Relaxed structures: Pb2SnSe3

Films of Pb2SnSe3 were cut with (010) or (100) faces. Each has the bulk's composition, and bare surfaces. The in-plane lattice was held at the bulk's, and all atoms relaxed.

Pb2SnSe3 (Cmmm), relaxed in r2SCAN:
{"group": "Cmmm", "cell": {"a": 6.137, "b": 18.339, "c": 6.135}, "sites": [["Pb", "2b", 0, 0.5, 0], ["Pb", "2d", 0, 0, 0.5], ["Pb", "4j", 0, 0.3329, 0.5], ["Se", "2a", 0, 0, 0], ["Se", "2c", 0, 0.5, 0.5], ["Se", "4i", 0, 0.3299, 0], ["Se", "4j", 0, 0.1667, 0.5], ["Sn", "4i", 0, 0.1669, 0]]}

The (010) surface of Pb2SnSe3 (Cmmm), 9.1 Å film, relaxed in r2SCAN:
12
Lattice="6.1347 0 0 0 6.1366 0 0 0 19.1589" pbc="T T F"
Se 0 0 6.591
Pb 3.067 0 6.617
Se 3.067 3.068 6.591
Sn 0 3.068 6.694
Pb 0 0 9.579
Se 3.067 0 9.579
Se 0 3.068 9.579
Pb 3.067 3.068 9.579
Pb 3.067 0 12.542
Sn 0 3.068 12.465
Se 0 0 12.568
Se 3.067 3.068 12.568

The (010) surface of Pb2SnSe3 (Cmmm), 9.1 Å film, relaxed in PBEsol:
12
Lattice="6.0614 0 0 0 6.0631 0 0 0 19.1589" pbc="T T F"
Se 0 0 6.613
Pb 3.031 0 6.649
Se 3.031 3.032 6.613
Sn 0 3.032 6.721
Pb 0 0 9.579
Se 3.031 0 9.579
Se 0 3.032 9.579
Pb 3.031 3.032 9.579
Sn 0 3.032 12.438
Se 0 0 12.546
Pb 3.031 0 12.51
Se 3.031 3.032 12.546

The (100) surface of Pb2SnSe3 (Cmmm), 9.1 Å film, relaxed in r2SCAN:
36
Lattice="18.3397 0 0 0 6.1347 0 0 0 19.0633" pbc="T T F"
Se 9.17 0 6.528
Se 0 3.067 6.505
Se 6.117 3.067 6.521
Se 12.223 3.067 6.521
Pb 0 0 6.581
Se 3.122 0 6.59
Sn 6.123 0 6.638
Sn 12.217 0 6.638
Se 15.217 0 6.59
Pb 3.078 3.067 6.567
Pb 9.17 3.067 6.556
Pb 15.262 3.067 6.567
Se 0 0 9.532
Sn 3.038 0 9.532
Se 6.07 0 9.532
Pb 9.17 0 9.532
Se 12.27 0 9.532
Sn 15.301 0 9.532
Pb 0 3.067 9.532
Se 3.055 3.067 9.532
Pb 6.108 3.067 9.532
Se 9.17 3.067 9.532
Pb 12.231 3.067 9.532
Se 15.284 3.067 9.532
Sn 6.123 0 12.426
Sn 12.217 0 12.426
Pb 0 0 12.482
Se 3.122 0 12.473
Se 9.17 0 12.536
Se 15.217 0 12.473
Pb 3.078 3.067 12.496
Se 6.117 3.067 12.543
Pb 9.17 3.067 12.507
Se 12.223 3.067 12.543
Pb 15.262 3.067 12.496
Se 0 3.067 12.559

The (100) surface of Pb2SnSe3 (Cmmm), 9.1 Å film, relaxed in PBEsol:
36
Lattice="18.1139 0 0 0 6.0614 0 0 0 19.0633" pbc="T T F"
Se 9.057 0 6.545
Se 0 3.031 6.526
Se 6.042 3.031 6.537
Se 12.071 3.031 6.537
Pb 0 0 6.609
Se 3.085 0 6.609
Se 15.029 0 6.609
Pb 3.036 3.031 6.595
Pb 9.057 3.031 6.588
Pb 15.078 3.031 6.595
Sn 6.053 0 6.664
Sn 12.061 0 6.664
Se 0 0 9.532
Sn 3 0 9.532
Se 5.994 0 9.532
Pb 9.057 0 9.532
Se 12.12 0 9.532
Sn 15.114 0 9.532
Pb 0 3.031 9.532
Se 3.018 3.031 9.532
Pb 6.033 3.031 9.532
Se 9.057 3.031 9.532
Pb 12.081 3.031 9.532
Se 15.096 3.031 9.532
Sn 6.053 0 12.399
Sn 12.061 0 12.399
Pb 0 0 12.454
Se 3.085 0 12.454
Se 9.057 0 12.519
Se 15.029 0 12.454
Se 0 3.031 12.537
Pb 3.036 3.031 12.468
Se 6.042 3.031 12.526
Pb 9.057 3.031 12.475
Se 12.071 3.031 12.526
Pb 15.078 3.031 12.468
